Relaxed structures: Zr3MoRh2

In Zr3MoRh2, one Zr atom in 12 (14-fold site) was replaced by Ti or Nb. All runs used one cell of 24 atoms, in which the atoms and the lattice relaxed.

Zr3MoRh2 (P4/mmm), relaxed in HSE06:
{"group": "P4/mmm", "cell": {"a": 3.309, "c": 9.758}, "sites": [["Mo", "1d", 0.5, 0.5, 0.5], ["Rh", "2h", 0.5, 0.5, 0.1563], ["Zr", "1a", 0, 0, 0], ["Zr", "2g", 0, 0, 0.3362]]}

Zr3MoRh2 (P4/mmm), relaxed in HISS:
{"group": "P4/mmm", "cell": {"a": 3.303, "c": 9.787}, "sites": [["Mo", "1d", 0.5, 0.5, 0.5], ["Rh", "2h", 0.5, 0.5, 0.1558], ["Zr", "1a", 0, 0, 0], ["Zr", "2g", 0, 0, 0.3363]]}

Ti substituting for Zr (14-fold site) in Zr3MoRh2 (P4/mmm), 1 in 12, relaxed in r2SCAN:
{"group": "I4mm", "cell": {"a": 6.613, "c": 19.457}, "sites": [["Mo", "8c", 0.2473, 0.2473, 0.2484], ["Rh", "8c", 0.2462, 0.2462, 0.0799], ["Rh", "8c", 0.2495, 0.2495, 0.9209], ["Ti", "2a", 0, 0, 0.1719], ["Zr", "2a", 0, 0, 0.0031], ["Zr", "2a", 0, 0, 0.3319], ["Zr", "2a", 0, 0, 0.5001], ["Zr", "2a", 0, 0, 0.6667], ["Zr", "2a", 0, 0, 0.8324], ["Zr", "4b", 0, 0.5, 0], ["Zr", "4b", 0, 0.5, 0.1666], ["Zr", "4b", 0, 0.5, 0.3318]]}

Ti substituting for Zr (14-fold site) in Zr3MoRh2 (P4/mmm), 1 in 12, relaxed in PBEsol:
{"group": "I4mm", "cell": {"a": 6.559, "c": 19.253}, "sites": [["Mo", "8c", 0.2472, 0.2472, 0.2484], ["Rh", "8c", 0.2457, 0.2457, 0.0804], ["Rh", "8c", 0.2495, 0.2495, 0.9205], ["Ti", "2a", 0, 0, 0.1716], ["Zr", "2a", 0, 0, 0.0026], ["Zr", "2a", 0, 0, 0.332], ["Zr", "2a", 0, 0, 0.5002], ["Zr", "2a", 0, 0, 0.6665], ["Zr", "2a", 0, 0, 0.8322], ["Zr", "4b", 0, 0.5, 0.0001], ["Zr", "4b", 0, 0.5, 0.1667], ["Zr", "4b", 0, 0.5, 0.332]]}

Ti substituting for Zr (14-fold site) in Zr3MoRh2 (P4/mmm), 1 in 12, relaxed in HSE06:
{"group": "I4mm", "cell": {"a": 6.588, "c": 19.437}, "sites": [["Mo", "8c", 0.2474, 0.2474, 0.2484], ["Rh", "8c", 0.2469, 0.2469, 0.0791], ["Rh", "8c", 0.2493, 0.2493, 0.9215], ["Ti", "2a", 0, 0, 0.173], ["Zr", "2a", 0, 0, 0.0035], ["Zr", "2a", 0, 0, 0.3313], ["Zr", "2a", 0, 0, 0.4998], ["Zr", "2a", 0, 0, 0.6674], ["Zr", "2a", 0, 0, 0.832], ["Zr", "4b", 0, 0.5, 0.1671], ["Zr", "4b", 0, 0.5, 0.3312], ["Zr", "4b", 0, 0.5, 0.5]]}

Ti substituting for Zr (14-fold site) in Zr3MoRh2 (P4/mmm), 1 in 12, relaxed in HISS:
{"group": "I4mm", "cell": {"a": 6.578, "c": 19.486}, "sites": [["Mo", "8c", 0.2472, 0.2472, 0.2484], ["Rh", "8c", 0.2472, 0.2472, 0.0789], ["Rh", "8c", 0.2492, 0.2492, 0.9217], ["Ti", "2a", 0, 0, 0.1733], ["Zr", "2a", 0, 0, 0.0037], ["Zr", "2a", 0, 0, 0.3312], ["Zr", "2a", 0, 0, 0.4997], ["Zr", "2a", 0, 0, 0.6676], ["Zr", "2a", 0, 0, 0.8319], ["Zr", "4b", 0, 0.5, 0.1671], ["Zr", "4b", 0, 0.5, 0.3311], ["Zr", "4b", 0, 0.5, 0.4999]]}

Nb substituting for Zr (14-fold site) in Zr3MoRh2 (P4/mmm), 1 in 12, relaxed in r2SCAN:
{"group": "I4mm", "cell": {"a": 6.624, "c": 19.472}, "sites": [["Mo", "8c", 0.2468, 0.2468, 0.2484], ["Nb", "2a", 0, 0, 0.1737], ["Rh", "8c", 0.2471, 0.2471, 0.0797], ["Rh", "8c", 0.2487, 0.2487, 0.9209], ["Zr", "2a", 0, 0, 0.0028], ["Zr", "2a", 0, 0, 0.3337], ["Zr", "2a", 0, 0, 0.4998], ["Zr", "2a", 0, 0, 0.6656], ["Zr", "2a", 0, 0, 0.8315], ["Zr", "4b", 0, 0.5, 0.1666], ["Zr", "4b", 0, 0.5, 0.332], ["Zr", "4b", 0, 0.5, 0.4998]]}

Nb substituting for Zr (14-fold site) in Zr3MoRh2 (P4/mmm), 1 in 12, relaxed in PBEsol:
{"group": "I4mm", "cell": {"a": 6.571, "c": 19.274}, "sites": [["Mo", "8c", 0.247, 0.247, 0.2485], ["Nb", "2a", 0, 0, 0.1732], ["Rh", "8c", 0.2468, 0.2468, 0.0801], ["Rh", "8c", 0.2487, 0.2487, 0.9206], ["Zr", "2a", 0, 0, 0.0025], ["Zr", "2a", 0, 0, 0.3335], ["Zr", "2a", 0, 0, 0.4998], ["Zr", "2a", 0, 0, 0.6656], ["Zr", "2a", 0, 0, 0.8316], ["Zr", "4b", 0, 0.5, 0.1666], ["Zr", "4b", 0, 0.5, 0.3322], ["Zr", "4b", 0, 0.5, 0.4998]]}

Nb substituting for Zr (14-fold site) in Zr3MoRh2 (P4/mmm), 1 in 12, relaxed in HSE06:
{"group": "I4mm", "cell": {"a": 6.599, "c": 19.442}, "sites": [["Mo", "8c", 0.2466, 0.2466, 0.2484], ["Nb", "2a", 0, 0, 0.1745], ["Rh", "8c", 0.2472, 0.2472, 0.0791], ["Rh", "8c", 0.2489, 0.2489, 0.9215], ["Zr", "2a", 0, 0, 0.0029], ["Zr", "2a", 0, 0, 0.3334], ["Zr", "2a", 0, 0, 0.4998], ["Zr", "2a", 0, 0, 0.666], ["Zr", "2a", 0, 0, 0.831], ["Zr", "4b", 0, 0.5, 0.1669], ["Zr", "4b", 0, 0.5, 0.3316], ["Zr", "4b", 0, 0.5, 0.4998]]}

Nb substituting for Zr (14-fold site) in Zr3MoRh2 (P4/mmm), 1 in 12, relaxed in HISS:
{"group": "I4mm", "cell": {"a": 6.592, "c": 19.472}, "sites": [["Mo", "8c", 0.2464, 0.2464, 0.2483], ["Nb", "2a", 0, 0, 0.1746], ["Rh", "8c", 0.2472, 0.2472, 0.0789], ["Rh", "8c", 0.2489, 0.2489, 0.9217], ["Zr", "2a", 0, 0, 0.0029], ["Zr", "2a", 0, 0, 0.3333], ["Zr", "2a", 0, 0, 0.4998], ["Zr", "2a", 0, 0, 0.6662], ["Zr", "2a", 0, 0, 0.8309], ["Zr", "4b", 0, 0.5, 0.1671], ["Zr", "4b", 0, 0.5, 0.3315], ["Zr", "4b", 0, 0.5, 0.4998]]}
